Relaxed structures from a DFT study of K on Y's site in Y2O3 (Ia-3)

They can include metastable forms and reference structures, such as a clean host or a free molecule. Learned potentials proposed many of the starting structures, and made any amorphous part.

A periodic cell (KO48Y31, charge -2), relaxed in r2SCAN:
80
Lattice="0 0 -10.6087 0 10.6087 0 10.6087 0 0" pbc="T T T"
Y 0.002 5.305 -10.601
Y 5.307 5.304 -10.602
Y 7.958 7.613 -10.567
Y 2.654 8.278 -10.571
Y 5.307 10.607 -10.603
O 3.79 1.374 -9.555
O 6.774 3.925 -9.565
O 1.498 6.63 -9.564
O 8.931 9.105 -9.347
O 1.051 3.786 -9.227
O 6.341 6.771 -9.211
O 4.333 9.117 -9.215
O 6.631 1.037 -9.106
O 9.358 1.678 -9.101
O 3.934 4.266 -9.107
O 9.225 6.279 -9.109
O 1.503 9.357 -8.925
Y 5.292 2.64 -8.302
Y 10.582 7.96 -8.272
Y 8.281 0.029 -7.952
Y 2.302 5.29 -7.963
Y 7.609 5.278 -7.957
Y 2.997 10.574 -7.951
Y 10.576 2.652 -7.606
Y 5.333 7.963 -7.6
O 1.377 1.049 -6.815
O 9.219 4.27 -6.765
O 3.937 6.341 -6.802
O 6.684 9.571 -6.765
O 4.268 1.495 -6.67
O 6.344 3.8 -6.668
O 1.041 6.772 -6.676
O 9.573 9.112 -6.622
O 9.118 1.386 -6.272
O 1.498 3.933 -6.336
O 6.812 6.674 -6.335
O 3.84 9.218 -6.332
Y 5.306 0 -5.299
Y 2.642 2.3 -5.312
Y 7.965 3.002 -5.271
Y 0.003 5.304 -5.299
Y 5.307 5.304 -5.299
Y 2.649 7.607 -5.324
Y 7.97 8.309 -5.284
Y 0.003 10.607 -5.298
O 6.772 1.392 -4.265
O 3.802 3.935 -4.263
O 9.115 6.677 -4.261
O 1.495 9.223 -4.324
O 1.039 1.496 -3.973
O 9.573 3.838 -3.92
O 4.271 6.808 -3.928
O 6.346 9.114 -3.926
O 3.928 1.037 -3.832
O 6.676 4.267 -3.793
O 1.394 6.338 -3.832
O 9.237 9.561 -3.778
Y 5.278 2.646 -2.997
Y 0.036 7.956 -2.991
Y 7.614 0.035 -2.646
Y 3.003 5.33 -2.641
Y 8.311 5.32 -2.634
Y 2.333 10.579 -2.643
Y 0.032 2.65 -2.324
Y 5.322 7.969 -2.294
O 9.106 1.258 -1.676
O 1.388 4.33 -1.486
O 6.679 6.343 -1.489
O 1.257 8.928 -1.496
O 3.982 9.572 -1.491
O 6.278 1.493 -1.38
O 4.271 3.838 -1.385
O 9.562 6.823 -1.367
O 1.681 1.501 -1.247
O 9.114 3.982 -1.03
O 3.841 6.682 -1.033
O 6.825 9.235 -1.043
Y 7.961 2.33 -0.023
Y 2.653 2.995 -0.028
K 10.606 10.606 0

A periodic cell (KO48Y31), relaxed in r2SCAN:
80
Lattice="0 0 -10.6087 0 10.6087 0 10.6087 0 0" pbc="T T T"
Y 2.703 3.044 -10.603
Y 5.343 5.296 -10.602
Y 10.607 5.256 -10.589
Y 7.97 7.648 -10.57
Y 7.895 2.355 -10.518
Y 2.828 8.19 -10.385
K 0.29 0.297 -10.236
O 1.496 6.59 -9.593
O 3.78 1.364 -9.549
O 6.79 3.911 -9.546
O 9.002 9.165 -9.419
O 1.049 3.767 -9.214
O 6.353 6.776 -9.213
O 4.403 9.1 -9.212
O 6.591 1.018 -9.122
O 9.301 1.74 -9.051
O 3.961 4.284 -9.079
O 9.217 6.281 -9.133
O 1.593 9.279 -8.932
Y 5.278 2.641 -8.269
Y 10.582 7.944 -8.3
Y 8.283 0.013 -7.962
Y 2.3 5.282 -7.934
Y 7.62 5.279 -7.937
Y 3.025 10.577 -7.911
Y 10.578 2.675 -7.561
Y 5.339 7.926 -7.568
O 1.379 1.029 -6.846
O 3.924 6.333 -6.782
O 6.682 9.558 -6.779
O 4.281 1.478 -6.663
O 6.35 3.781 -6.66
O 9.226 4.29 -6.736
O 1.032 6.774 -6.67
O 9.585 9.11 -6.682
O 9.13 1.373 -6.269
O 1.505 3.938 -6.315
O 6.795 6.638 -6.343
O 3.835 9.21 -6.31
Y 7.946 8.284 -5.36
Y 2.673 2.318 -5.335
Y 7.975 2.988 -5.274
Y 0.018 5.311 -5.272
Y 5.305 5.282 -5.289
Y 2.634 7.602 -5.291
Y 5.315 10.597 -5.295
Y 10.598 10.602 -5.314
O 6.805 1.356 -4.246
O 3.821 3.911 -4.244
O 9.11 6.689 -4.234
O 1.476 9.194 -4.218
O 1.075 1.535 -4.024
O 9.115 9.515 -3.972
O 9.594 3.817 -3.907
O 4.26 6.782 -3.914
O 6.315 9.088 -3.916
O 3.949 1.032 -3.807
O 6.701 4.254 -3.787
O 1.368 6.371 -3.772
Y 10.48 8.009 -3.051
Y 5.325 2.644 -2.991
Y 2.296 0.08 -2.704
Y 7.605 10.522 -2.707
Y 3.009 5.309 -2.644
Y 8.324 5.278 -2.631
Y 0.138 2.666 -2.349
Y 5.28 7.929 -2.29
O 9.672 0.603 -1.866
O 0.034 10.07 -1.931
O 1.395 4.327 -1.486
O 6.702 6.339 -1.497
O 6.461 1.458 -1.404
O 4.328 3.815 -1.371
O 9.613 6.821 -1.363
O 3.71 9.473 -1.417
O 1.786 1.588 -1.274
O 9.146 3.787 -1.082
O 6.731 9.219 -1.065
O 3.848 6.644 -1.006
Y 5.284 0.027 -0.018

A periodic cell (KO48Y31, charge +2, atomic moments summing to 3.4 μB), relaxed in r2SCAN:
80
Lattice="0 0 -10.6087 0 10.6087 0 10.6087 0 0" pbc="T T T"
Y 7.924 7.582 -10.599
Y 2.702 8.244 -10.578
O 3.782 1.368 -9.577
O 6.772 3.929 -9.572
O 1.498 6.646 -9.56
O 8.927 9.112 -9.342
O 1.033 3.785 -9.243
O 6.335 6.774 -9.223
O 4.301 9.123 -9.225
O 6.643 1.05 -9.111
O 9.339 1.677 -9.115
O 3.923 4.267 -9.113
O 9.221 6.307 -9.126
O 1.492 9.338 -8.932
Y 5.281 2.671 -8.294
Y 10.573 7.905 -8.245
Y 8.242 0.033 -7.91
Y 2.317 5.282 -7.94
Y 7.598 5.285 -7.946
Y 3.024 10.595 -7.928
Y 10.595 2.684 -7.586
Y 5.321 7.942 -7.602
O 1.367 1.034 -6.828
O 9.219 4.271 -6.778
O 3.928 6.338 -6.806
O 6.678 9.569 -6.776
O 4.265 1.497 -6.688
O 6.337 3.804 -6.682
O 1.038 6.773 -6.682
O 9.555 9.108 -6.647
O 9.122 1.387 -6.31
O 1.496 3.924 -6.345
O 6.802 6.678 -6.341
O 3.832 9.22 -6.339
Y 5.302 -0.001 -5.307
Y 10.607 0.001 -5.308
Y 2.671 2.319 -5.329
Y 7.942 3.01 -5.288
Y 5.303 5.304 -5.307
Y 10.607 5.304 -5.308
Y 2.664 7.6 -5.324
Y 7.936 8.288 -5.285
O 6.774 1.388 -4.275
O 3.804 3.93 -4.273
O 9.112 6.684 -4.268
O 1.483 9.223 -4.303
O 1.051 1.499 -3.966
O 9.569 3.836 -3.931
O 4.269 6.804 -3.933
O 6.342 9.112 -3.927
O 3.929 1.04 -3.838
O 6.678 4.27 -3.807
O 1.387 6.336 -3.837
O 9.239 9.575 -3.786
Y 5.285 2.666 -3.011
Y 0.011 7.925 -3.028
Y 7.582 0.013 -2.685
Y 3.009 5.324 -2.668
Y 8.288 5.326 -2.674
Y 2.366 10.576 -2.705
Y 0.033 2.702 -2.368
Y 5.325 7.937 -2.323
O 9.114 1.269 -1.68
O 1.385 4.301 -1.488
O 6.683 6.342 -1.5
O 1.269 8.93 -1.499
O 3.962 9.557 -1.503
O 6.306 1.486 -1.389
O 4.27 3.834 -1.391
O 9.574 6.824 -1.371
O 1.68 1.496 -1.271
O 9.108 3.962 -1.053
O 3.835 6.68 -1.041
O 6.823 9.239 -1.037
Y 5.303 0 -0.003
Y 7.905 2.364 -0.034
Y 2.683 3.026 -0.014
Y 5.303 5.303 -0.003
Y 10.607 5.304 -0.003
K -0.001 10.607 -0.002

A periodic cell (KO48Y31, charge -1, atomic moments summing to 0.8 μB), relaxed in r2SCAN:
80
Lattice="0 0 -10.6087 0 10.6087 0 10.6087 0 0" pbc="T T T"
K 0.001 -0.001 -10.604
Y 5.306 0 -10.603
Y 0.002 5.304 -10.602
Y 5.307 5.304 -10.603
Y 7.952 7.605 -10.576
Y 2.663 8.269 -10.578
O 3.786 1.373 -9.558
O 6.774 3.927 -9.563
O 1.499 6.631 -9.562
O 8.941 9.104 -9.343
O 1.047 3.785 -9.23
O 6.341 6.773 -9.213
O 4.321 9.116 -9.218
O 6.633 1.04 -9.105
O 9.354 1.67 -9.098
O 3.933 4.265 -9.108
O 9.226 6.289 -9.11
O 1.506 9.351 -8.933
Y 5.291 2.647 -8.297
Y 10.586 7.947 -8.263
Y 2.308 5.287 -7.955
Y 7.608 5.282 -7.952
Y 8.271 0.026 -7.94
Y 3.006 10.583 -7.943
Y 10.584 2.66 -7.599
Y 5.329 7.958 -7.6
O 1.375 1.045 -6.817
O 9.221 4.27 -6.766
O 3.935 6.341 -6.8
O 6.683 9.569 -6.766
O 4.267 1.495 -6.672
O 6.344 3.803 -6.67
O 1.042 6.772 -6.675
O 9.571 9.112 -6.624
O 9.119 1.385 -6.282
O 1.497 3.93 -6.337
O 6.809 6.676 -6.335
O 3.838 9.219 -6.333
Y 0.002 0 -5.298
Y 5.306 0 -5.299
Y 2.65 2.305 -5.314
Y 7.96 3.003 -5.276
Y 0.002 5.304 -5.298
Y 5.306 5.304 -5.299
Y 2.654 7.606 -5.321
Y 7.963 8.303 -5.282
O 6.775 1.39 -4.263
O 3.805 3.932 -4.261
O 9.116 6.678 -4.259
O 1.494 9.224 -4.314
O 1.042 1.497 -3.971
O 9.571 3.837 -3.921
O 4.269 6.806 -3.926
O 6.346 9.114 -3.924
O 3.93 1.04 -3.831
O 6.678 4.268 -3.797
O 1.392 6.339 -3.83
O 9.238 9.564 -3.779
Y 5.285 2.651 -2.996
Y 0.028 7.949 -2.997
Y 7.607 0.026 -2.654
Y 2.342 10.583 -2.656
Y 3.005 5.326 -2.645
Y 8.305 5.321 -2.641
Y 0.026 2.662 -2.333
Y 5.323 7.962 -2.299
O 9.106 1.258 -1.664
O 1.387 4.319 -1.486
O 6.681 6.344 -1.489
O 1.259 8.938 -1.498
O 3.98 9.569 -1.491
O 6.291 1.492 -1.378
O 4.271 3.836 -1.383
O 9.566 6.824 -1.367
O 1.672 1.504 -1.252
O 9.114 3.978 -1.034
O 3.839 6.681 -1.033
O 6.826 9.236 -1.039
Y 7.949 2.339 -0.018
Y 2.661 3.003 -0.02

A periodic cell (KO48Y31, charge +1, atomic moments summing to 0.9 μB), relaxed in r2SCAN:
80
Lattice="0 0 -10.6087 0 10.6087 0 10.6087 0 0" pbc="T T T"
Y 5.282 0.022 -10.605
Y 2.698 3.015 -10.603
Y 0.004 5.25 -10.567
Y 5.35 5.277 -10.599
Y 7.962 7.637 -10.554
Y 7.91 2.343 -10.527
Y 2.854 8.167 -10.366
K 0.246 0.224 -10.272
O 3.783 1.357 -9.55
O 6.806 3.901 -9.551
O 1.5 6.589 -9.579
O 9.01 9.154 -9.409
O 1.061 3.76 -9.218
O 6.351 6.763 -9.205
O 4.411 9.095 -9.192
O 6.608 1.012 -9.119
O 9.326 1.708 -9.07
O 3.961 4.267 -9.09
O 9.223 6.282 -9.128
O 1.589 9.281 -8.954
Y 5.292 2.636 -8.276
Y 10.592 7.936 -8.287
Y 8.292 0.008 -7.954
Y 2.317 5.277 -7.94
Y 7.626 5.27 -7.941
Y 3.026 10.571 -7.921
Y 10.589 2.658 -7.582
Y 5.35 7.919 -7.561
O 1.388 1.014 -6.842
O 9.233 4.266 -6.759
O 3.934 6.335 -6.772
O 6.696 9.547 -6.77
O 4.289 1.473 -6.675
O 6.355 3.783 -6.662
O 1.051 6.78 -6.662
O 9.596 9.099 -6.633
O 9.15 1.357 -6.261
O 1.511 3.93 -6.333
O 6.824 6.649 -6.326
O 3.823 9.211 -6.3
Y 2.692 2.332 -5.357
Y 0.031 0.002 -5.322
Y 7.981 2.979 -5.285
Y 0.019 5.287 -5.319
Y 5.316 5.28 -5.292
Y 2.65 7.6 -5.285
Y 7.943 8.278 -5.349
Y 5.323 10.6 -5.324
O 6.802 1.351 -4.254
O 3.835 3.912 -4.25
O 9.121 6.679 -4.241
O 1.468 9.19 -4.105
O 1.102 1.549 -4.033
O 9.595 3.828 -3.925
O 4.262 6.779 -3.912
O 6.321 9.083 -3.921
O 9.17 9.525 -3.876
O 3.971 1.037 -3.817
O 6.711 4.249 -3.79
O 1.369 6.331 -3.789
Y 10.515 7.868 -3.08
Y 5.334 2.654 -2.993
Y 2.37 0.12 -2.724
Y 7.509 10.526 -2.695
Y 3.031 5.296 -2.641
Y 8.314 5.262 -2.626
Y 0.172 2.744 -2.38
Y 5.278 7.916 -2.282
O 10.31 10.369 -2.1
O 9.454 0.868 -1.801
O 1.412 4.335 -1.477
O 6.711 6.336 -1.493
O 6.428 1.452 -1.398
O 4.32 3.802 -1.373
O 9.637 6.838 -1.355
O 3.704 9.469 -1.407
O 1.721 1.537 -1.258
O 9.157 3.806 -1.086
O 6.721 9.212 -1.056
O 3.862 6.632 -1.007

A periodic cell (KO48Y31, charge -2), relaxed in r2SCAN:
80
Lattice="0 0 -10.6087 0 10.6087 0 10.6087 0 0" pbc="T T T"
Y 7.949 2.291 -10.605
Y 5.3 5.313 -10.596
Y 2.653 8.295 -10.6
Y 5.296 10.58 -10.583
O 3.989 1.515 -9.777
O 6.804 3.917 -9.572
O 1.502 6.633 -9.582
O 9.051 9.218 -9.567
O 4.38 8.933 -9.363
O 1.241 9.409 -9.266
O 9.573 1.487 -9.234
O 1.044 3.8 -9.228
O 6.384 6.759 -9.221
O 6.708 1.028 -9.109
O 3.926 4.291 -9.112
O 9.236 6.322 -9.134
Y 5.291 2.625 -8.315
Y 10.595 7.942 -8.314
K 2.93 0.001 -7.955
Y 8.307 0 -7.956
Y 2.308 5.305 -7.957
Y 7.605 5.304 -7.956
Y 10.596 2.666 -7.598
Y 5.29 7.984 -7.597
O 9.237 4.287 -6.779
O 3.926 6.317 -6.8
O 6.708 9.58 -6.803
O 6.383 3.85 -6.69
O 1.044 6.809 -6.684
O 9.573 9.121 -6.678
O 1.241 1.195 -6.646
O 4.381 1.677 -6.547
O 9.053 1.39 -6.345
O 1.502 3.978 -6.331
O 6.804 6.691 -6.34
O 3.989 9.094 -6.135
Y 5.297 0.029 -5.329
Y 10.599 0.037 -5.295
Y 2.652 2.315 -5.313
Y 7.944 3.011 -5.303
Y 0.009 5.318 -5.301
Y 5.301 5.296 -5.315
Y 2.678 7.612 -5.299
Y 7.948 8.318 -5.306
O 9.104 6.684 -4.263
O 1.48 9.236 -4.282
O 6.817 1.4 -4.232
O 3.812 3.94 -4.245
O 1.034 1.488 -3.865
O 9.569 3.816 -3.919
O 4.272 6.774 -3.913
O 6.366 9.122 -3.918
O 3.923 1.052 -3.782
O 6.682 4.27 -3.806
O 1.373 6.349 -3.796
O 9.222 9.564 -3.802
Y 5.303 2.646 -2.989
Y 10.607 7.967 -3.014
Y 2.301 0.001 -2.651
Y 7.604 0 -2.652
Y 3.003 5.304 -2.652
Y 8.305 5.305 -2.652
Y -0.001 2.642 -2.288
Y 5.303 7.963 -2.313
O 9.221 1.045 -1.501
O 1.373 4.26 -1.507
O 6.681 6.338 -1.497
O 3.923 9.558 -1.522
O 6.366 1.487 -1.384
O 4.272 3.835 -1.389
O 9.569 6.793 -1.384
O 1.036 9.12 -1.438
O 3.812 6.668 -1.059
O 6.817 9.21 -1.071
O 1.479 1.373 -1.02
O 9.104 3.925 -1.04
Y 2.678 2.996 -0.005
Y 0.009 5.291 -0.001
Y 7.944 7.597 -0.001
Y 10.597 10.571 -0.008

A periodic cell (KO48Y31), relaxed in r2SCAN:
80
Lattice="0 0 -10.6087 0 10.6087 0 10.6087 0 0" pbc="T T T"
Y 5.322 5.311 -10.592
Y 7.95 7.611 -10.604
Y 5.327 10.587 -10.595
O 3.995 1.517 -9.797
O 6.794 3.928 -9.575
O 9.12 9.215 -9.59
O 1.486 6.815 -9.519
O 4.352 8.923 -9.374
O 9.499 1.567 -9.279
O 1.032 3.848 -9.247
O 6.385 6.77 -9.215
O 6.708 1.021 -9.102
O 3.912 4.304 -9.122
O 9.25 6.338 -9.101
O 0.851 10.131 -8.529
Y 5.297 2.636 -8.321
Y 10.539 7.927 -8.225
K 3.164 0.001 -7.956
Y 8.337 0 -7.955
Y 2.303 5.306 -7.956
Y 7.601 5.304 -7.957
Y 10.537 2.683 -7.687
Y 5.295 7.971 -7.592
O 0.852 0.48 -7.382
O 9.25 4.274 -6.81
O 3.913 6.304 -6.788
O 6.708 9.586 -6.811
O 6.384 3.839 -6.697
O 1.032 6.763 -6.664
O 9.499 9.041 -6.633
O 4.352 1.687 -6.538
O 1.487 3.793 -6.395
O 9.121 1.394 -6.321
O 6.794 6.68 -6.338
O 3.995 9.092 -6.116
Y 5.327 0.022 -5.319
Y 7.95 2.999 -5.309
Y 0.015 5.279 -5.288
Y 5.323 5.297 -5.319
Y 2.69 7.599 -5.281
Y 7.922 8.274 -5.282
Y 10.547 10.537 -5.278
Y 2.774 2.379 -5.232
O 9.144 6.671 -4.254
O 6.835 1.393 -4.234
O 3.822 3.94 -4.239
O 1.476 9.218 -4.231
O 1.054 1.481 -4.041
O 9.571 3.809 -3.931
O 4.287 6.764 -3.911
O 6.374 9.134 -3.914
O 3.939 1.068 -3.752
O 6.695 4.27 -3.807
O 1.382 6.331 -3.785
O 9.248 9.546 -3.792
Y 5.347 2.65 -2.966
Y 0.015 7.942 -2.966
Y 2.318 0 -2.651
Y 7.618 0 -2.652
Y 3.022 5.304 -2.651
Y 8.31 5.304 -2.651
Y 0.014 2.667 -2.336
Y 5.348 7.958 -2.338
O 3.94 9.539 -1.551
O 9.247 1.062 -1.511
O 1.381 4.278 -1.518
O 6.694 6.338 -1.496
O 6.374 1.474 -1.391
O 4.288 3.845 -1.392
O 9.571 6.8 -1.371
O 1.055 9.126 -1.261
O 1.476 1.391 -1.07
O 3.823 6.669 -1.063
O 6.835 9.215 -1.071
O 9.143 3.937 -1.048
Y 2.773 8.229 -0.071
Y 10.546 0.071 -0.025
Y 7.921 2.333 -0.02
Y 2.69 3.011 -0.022
Y 0.014 5.33 -0.015

A periodic cell (KO48Y31, charge +2), relaxed in r2SCAN:
80
Lattice="0 0 -10.6087 0 10.6087 0 10.6087 0 0" pbc="T T T"
Y 5.308 0.003 -10.583
Y 2.647 8.317 -10.59
O 3.995 1.563 -9.82
O 6.791 3.946 -9.599
O 1.487 6.649 -9.578
O 9.027 9.227 -9.56
O 9.579 1.476 -9.258
O 1.032 3.82 -9.283
O 4.289 9.06 -9.285
O 1.19 9.439 -9.282
O 9.209 6.318 -9.168
O 6.335 6.826 -9.237
O 6.723 1.06 -9.101
O 3.918 4.313 -9.13
Y 5.298 2.665 -8.352
Y 10.564 7.917 -8.326
K 2.745 0.276 -8.149
Y 8.303 0 -7.976
Y 2.301 5.291 -8.007
Y 7.565 5.333 -8.003
Y 10.449 2.835 -7.735
Y 5.299 7.974 -7.712
O 9.189 4.315 -6.843
O 3.891 6.443 -6.813
O 6.599 9.599 -6.806
O 6.353 3.845 -6.709
O 1.006 6.715 -6.687
O 9.559 9.12 -6.652
O 4.279 1.683 -6.577
O 9.297 1.403 -6.381
O 1.438 3.74 -6.43
O 6.768 6.713 -6.393
O 3.585 9.377 -6.081
O 2.511 10.222 -5.695
Y 5.368 0.161 -5.29
Y 7.947 3.024 -5.329
Y 5.318 5.34 -5.334
Y 10.564 5.269 -5.306
Y 2.581 7.458 -5.292
Y 7.886 8.29 -5.322
Y 2.759 2.41 -5.186
Y 10.477 10.559 -5.19
O 6.863 1.411 -4.288
O 3.815 4.003 -4.254
O 9.085 6.664 -4.289
O 1.528 9.219 -4.192
O 1.059 1.463 -4.02
O 9.548 3.794 -3.958
O 4.234 6.817 -3.955
O 6.313 9.167 -3.963
O 6.695 4.288 -3.869
O 1.335 6.338 -3.829
O 9.223 9.543 -3.803
O 4.006 1.151 -3.719
Y 10.534 7.88 -2.968
Y 5.362 2.721 -2.937
Y 8.268 5.292 -2.662
Y 7.581 0.008 -2.636
Y 2.382 0.078 -2.604
Y 3.003 5.349 -2.626
Y 10.599 2.653 -2.338
Y 5.288 7.986 -2.325
O 1.364 4.275 -1.56
O 9.218 1.053 -1.55
O 6.666 6.352 -1.521
O 1.05 9.117 -1.499
O 3.924 9.581 -1.497
O 6.383 1.504 -1.396
O 4.27 3.888 -1.412
O 9.545 6.805 -1.395
O 1.47 1.386 -1.057
O 9.118 3.925 -1.077
O 3.802 6.715 -1.057
O 6.8 9.227 -1.083
Y 2.673 3.034 -0.066
Y 10.547 10.581 -0.07
Y 7.947 2.317 -0.024
Y 0.007 5.306 -0.043
Y 5.282 5.34 -0.018
Y 7.921 7.62 -0.026

A periodic cell (KO48Y31, charge +4), relaxed in r2SCAN:
80
Lattice="0 0 -10.6087 0 10.6087 0 10.6087 0 0" pbc="T T T"
Y 5.28 5.273 -10.593
O 1.535 6.668 -9.597
O 9.034 9.24 -9.598
O 6.799 3.947 -9.545
O 3.894 0.311 -9.262
O 9.57 1.518 -9.272
O 1.018 3.853 -9.277
O 1.182 9.383 -9.322
O 6.693 1.074 -9.185
O 9.191 6.339 -9.159
O 6.254 6.857 -9.249
O 4.227 9.505 -9.208
O 3.904 4.026 -9.118
Y 10.543 7.907 -8.316
Y 5.37 2.616 -8.22
Y 8.31 0.027 -7.988
Y 2.341 5.29 -7.992
Y 7.589 5.34 -7.969
Y 10.542 2.76 -7.664
Y 5.36 7.974 -7.532
K 2.497 10.157 -7.44
O 3.94 6.334 -6.85
O 9.199 4.33 -6.797
O 6.734 9.606 -6.821
O 6.351 3.82 -6.7
O 1.062 6.816 -6.711
O 9.603 9.156 -6.708
O 1.177 1.327 -6.631
O 4.305 1.607 -6.586
O 9.055 1.415 -6.37
O 1.495 4.013 -6.374
O 6.782 6.726 -6.363
O 4.108 9.008 -6.003
Y 5.347 0.043 -5.309
Y 10.56 0.065 -5.259
Y 2.638 2.378 -5.292
Y 7.963 3.045 -5.3
Y 5.296 5.313 -5.315
Y 10.601 5.337 -5.31
Y 2.667 7.556 -5.259
Y 7.985 8.319 -5.318
O 6.839 1.418 -4.262
O 3.812 3.962 -4.253
O 9.116 6.705 -4.284
O 1.503 9.255 -4.333
O 1.067 1.503 -3.875
O 9.578 3.835 -3.936
O 4.275 6.748 -3.899
O 6.406 9.132 -3.925
O 3.955 1.079 -3.808
O 6.683 4.291 -3.834
O 1.38 6.34 -3.792
O 9.246 9.577 -3.828
Y 5.312 2.694 -3.007
Y 0.003 7.961 -3.034
Y 2.355 0.008 -2.696
Y 7.677 0.032 -2.72
Y 8.296 5.33 -2.675
Y 3.003 5.312 -2.638
Y 5.32 7.934 -2.356
Y 10.607 2.678 -2.333
O 9.247 1.084 -1.529
O 1.39 4.254 -1.474
O 6.654 6.318 -1.487
O 1.083 9.126 -1.467
O 3.984 9.566 -1.493
O 6.396 1.539 -1.422
O 4.234 3.786 -1.363
O 9.556 6.836 -1.404
O 9.126 3.968 -1.07
O 6.871 9.215 -1.129
O 1.546 1.355 -1.019
O 3.809 6.697 -1.013
Y 5.521 0 -0.187
Y 10.576 0 -0.059
Y 2.555 3.036 -0.068
Y 2.6 8.348 -0.068
Y 7.985 2.382 -0.028
Y 10.595 5.35 -0.039
Y 7.931 7.587 -0.026

A periodic cell (KO48Y31, charge -1, atomic moments summing to 0.8 μB), relaxed in r2SCAN:
80
Lattice="0 0 -10.6087 0 10.6087 0 10.6087 0 0" pbc="T T T"
Y 5.297 5.316 -10.606
Y 5.308 10.599 -10.604
O 3.986 1.503 -9.767
O 6.804 3.927 -9.578
O 1.491 6.64 -9.58
O 9.079 9.219 -9.573
O 4.37 8.926 -9.35
O 1.267 9.428 -9.255
O 9.578 1.49 -9.235
O 1.044 3.802 -9.226
O 6.366 6.782 -9.221
O 6.712 1.027 -9.116
O 3.926 4.293 -9.119
O 9.225 6.325 -9.123
Y 5.304 2.643 -8.356
Y 10.593 7.931 -8.302
K 2.935 0.005 -7.957
Y 8.316 0.002 -7.956
Y 2.309 5.305 -7.956
Y 7.603 5.304 -7.956
Y 10.594 2.673 -7.604
Y 5.301 7.966 -7.566
O 9.224 4.287 -6.785
O 3.926 6.317 -6.792
O 6.712 9.58 -6.801
O 1.264 1.185 -6.656
O 6.362 3.822 -6.692
O 1.044 6.808 -6.684
O 9.576 9.118 -6.678
O 4.375 1.683 -6.563
O 9.072 1.39 -6.343
O 1.492 3.973 -6.33
O 6.804 6.681 -6.337
O 3.986 9.106 -6.144
Y 5.311 0.006 -5.307
Y 10.6 0.022 -5.29
Y 2.623 2.329 -5.285
Y 7.948 3.007 -5.296
Y 0.002 5.318 -5.3
Y 5.296 5.294 -5.304
Y 2.669 7.608 -5.294
Y 7.953 8.313 -5.301
O 9.106 6.686 -4.262
O 1.484 9.235 -4.277
O 6.814 1.394 -4.24
O 3.808 3.935 -4.247
O 1.034 1.49 -3.869
O 9.57 3.813 -3.921
O 4.27 6.773 -3.913
O 6.363 9.118 -3.917
O 3.923 1.052 -3.793
O 6.682 4.266 -3.806
O 1.373 6.347 -3.799
O 9.223 9.565 -3.803
Y 5.305 2.65 -2.988
Y 10.605 7.96 -3.011
Y 2.307 0 -2.651
Y 3.001 5.304 -2.651
Y 8.304 5.305 -2.652
Y 7.606 10.606 -2.652
Y 10.606 2.649 -2.29
Y 5.305 7.957 -2.315
O 9.223 1.042 -1.5
O 1.372 4.263 -1.505
O 6.683 6.342 -1.497
O 3.924 9.555 -1.513
O 6.365 1.488 -1.386
O 4.271 3.834 -1.389
O 9.571 6.794 -1.38
O 1.035 9.118 -1.426
O 3.81 6.673 -1.055
O 6.814 9.213 -1.062
O 1.485 1.373 -1.024
O 9.105 3.925 -1.04
Y 7.955 2.295 -0.002
Y 2.669 3 -0.007
Y 0.003 5.289 -0.002
Y 7.949 7.599 -0.008
Y 2.634 8.279 -0.018
Y 10.596 10.595 -0.019

A periodic cell (KO48Y31, charge +1, atomic moments summing to 0.9 μB), relaxed in r2SCAN:
80
Lattice="0 0 -10.6087 0 10.6087 0 10.6087 0 0" pbc="T T T"
Y 5.33 5.305 -10.593
Y 7.951 7.605 -10.603
Y 5.319 10.587 -10.589
O 3.978 1.504 -9.784
O 6.793 3.922 -9.571
O 9.197 9.218 -9.561
O 1.478 6.837 -9.498
O 4.317 8.938 -9.36
O 9.515 1.558 -9.295
O 1.044 3.868 -9.263
O 6.379 6.783 -9.22
O 6.713 1.022 -9.102
O 3.919 4.302 -9.127
O 9.234 6.307 -9.106
O 0.775 10.144 -8.481
Y 5.288 2.634 -8.319
Y 10.496 7.826 -8.185
K 3.156 0.001 -7.956
Y 2.325 5.305 -7.956
Y 7.57 5.306 -7.955
Y 8.322 10.607 -7.956
Y 10.499 2.782 -7.725
Y 5.289 7.976 -7.594
O 0.776 0.462 -7.431
O 9.232 4.301 -6.809
O 3.919 6.307 -6.783
O 6.711 9.588 -6.808
O 6.381 3.824 -6.693
O 4.319 1.672 -6.551
O 1.046 6.745 -6.648
O 9.516 9.053 -6.615
O 9.198 1.393 -6.353
O 1.478 3.774 -6.412
O 6.791 6.686 -6.339
O 3.977 9.103 -6.129
Y 5.315 0.02 -5.321
Y 7.952 3.004 -5.306
Y 0.023 5.277 -5.273
Y 5.329 5.3 -5.319
Y 2.703 7.596 -5.269
Y 7.918 8.266 -5.278
Y 2.783 2.395 -5.218
Y 10.518 10.519 -5.186
O 6.851 1.388 -4.261
O 3.835 3.947 -4.236
O 9.153 6.67 -4.249
O 1.476 9.22 -4.231
O 1.066 1.478 -4.039
O 9.574 3.806 -3.937
O 4.301 6.764 -3.908
O 6.37 9.135 -3.915
O 3.952 1.076 -3.75
O 6.71 4.264 -3.818
O 1.39 6.326 -3.782
O 9.236 9.532 -3.756
Y 5.359 2.653 -2.967
Y 0.028 7.927 -2.957
Y 7.592 0.001 -2.653
Y 8.311 5.302 -2.65
Y 2.341 10.607 -2.652
Y 3.034 5.306 -2.65
Y 0.022 2.68 -2.346
Y 5.355 7.957 -2.336
O 3.952 9.535 -1.55
O 9.235 1.075 -1.547
O 1.39 4.279 -1.524
O 6.71 6.346 -1.487
O 6.368 1.472 -1.389
O 4.299 3.842 -1.396
O 9.571 6.805 -1.367
O 1.063 9.132 -1.261
O 1.477 1.39 -1.074
O 9.155 3.939 -1.05
O 3.837 6.661 -1.063
O 6.852 9.22 -1.047
Y 10.517 0.093 -0.115
Y 2.782 8.213 -0.089
Y 7.916 2.342 -0.028
Y 2.703 3.013 -0.029
Y 0.025 5.335 -0.033
